Relaxed structures: SnGe2

In SnGe2, one Ge atom in 16 (next to 4 Ge) was replaced by B or P. All runs used one cell of 24 atoms, in which the atoms and the lattice relaxed.

B substituting for Ge (next to 4 Ge) in SnGe2 (P-3m1), 1 in 16, relaxed in PBE (GPAW):
{"group": "P3m1", "cell": {"a": 8.434, "c": 10.43}, "sites": [["B", "1a", 0, 0, 0.5372], ["Ge", "1a", 0, 0, 0.7412], ["Ge", "1b", "1/3", "2/3", 0.2249], ["Ge", "1b", "1/3", "2/3", 0.4658], ["Ge", "3d", 0.0002, 0.5001, 0.7715], ["Ge", "3d", 0.2962, 0.1481, 0.4737], ["Ge", "3d", 0.3276, 0.1638, 0.2353], ["Ge", "3d", 0.502, 0.004, 0.5333], ["Sn", "1c", "2/3", "1/3", 0.1478], ["Sn", "1c", "2/3", "1/3", 0.871], ["Sn", "3d", 0.1618, 0.3236, 0.8586], ["Sn", "3d", 0.1648, 0.3297, 0.1317]]}

P substituting for Ge (next to 4 Ge) in SnGe2 (P-3m1), 1 in 16, relaxed in PBE (GPAW):
{"group": "P3m1", "cell": {"a": 8.611, "c": 10.43}, "sites": [["Ge", "1a", 0, 0, 0.7652], ["Ge", "1b", "1/3", "2/3", 0.2226], ["Ge", "1b", "1/3", "2/3", 0.4632], ["Ge", "3d", 0.0013, 0.5006, 0.5364], ["Ge", "3d", 0.3295, 0.1648, 0.2277], ["Ge", "3d", 0.3315, 0.1658, 0.4674], ["Ge", "3d", 0.5008, 0.0016, 0.7751], ["P", "1a", 0, 0, 0.5337], ["Sn", "1c", "2/3", "1/3", 0.1452], ["Sn", "1c", "2/3", "1/3", 0.8679], ["Sn", "3d", 0.166, 0.332, 0.1346], ["Sn", "3d", 0.1663, 0.3327, 0.8594]]}
